Crystal record: Ag3Ru (Pm-3m)

Ag3Ru was built from Ni (Fm-3m) by replacing 75% of the Ni by Ag in an ordered pattern, then replacing Ni by Ru.

Method
GPAW relaxed the cell in PBE, with GPAW's PBE PAW data sets, plane waves to 600 eV, Gaussian smearing of 0.1 eV. A copy was also relaxed with the machine-learned potential MACE-MPA-0 and r2SCAN+rVV10 (VASP).

Computing times, on virtual CPUs of a shared server
Method | k-points | One run
PBE (GPAW) | 9×9×9 | 89 s on 2 CPUs
r2SCAN+rVV10 (VASP) | 9×9×9 | not given
MACE-MPA-0 | n/a | under 1 s on 1 CPU
One run is the wall time to compute the 4-atom cell from scratch, at fixed geometry with those k-points, plus any analysis of its bands, orbitals and charges, which differs between methods.

The density of states is a broadened average over interpolated bands, and can be 20% or more from the value at the Fermi level itself. Bulk Ag3Ru was computed with parallel spins. At its relaxed geometry under PBE, the lower of two antiparallel starts ends about 40 meV per magnetic atom lower, so the moment, gap and stability given are not the ground state's.

Properties
Formation energy (eV/atom): PBE gives 0.559, MACE-MPA-0 gives 0.509, r2SCAN+rVV10 gives 0.595
Spin moment per atom (μB): PBE gives 0.10, r2SCAN+rVV10 gives 0.00
Volume per atom (Å³): PBE gives 16.79, MACE-MPA-0 gives 17.08, r2SCAN+rVV10 gives 16.15
Bulk modulus (GPa): MACE-MPA-0 gives 110
Density of states at E_F (states/eV per atom): PBE gives 1.09, r2SCAN+rVV10 gives 0.95
Shear modulus (GPa): MACE-MPA-0 gives 37

It has no band gap in PBE, and the states at the Fermi level are mainly Ru d and Ag d. With 12×12×12 k-points in place of 9×9×9, PBE gives a spin moment per atom of 0.00 μB and a density of states at E_F of 0.99 states/eV per atom. PBEsol in the program VASP disagrees on the bulk modulus, giving 155 GPa.

Stability
At 0 K, PBE finds no imaginary vibration at the zone centre. In PBE it is unstable against its elements.

Structure
The crystal is cubic (Pm-3m). Its primitive cell in POSCAR format:
Ag3Ru
1.0
0 4.0649 0
0 0 4.0649
4.0649 0 0
Ag Ru
3 1
Direct
0 0 0
0 0.5 0.5
0.5 0 0.5
0.5 0.5 0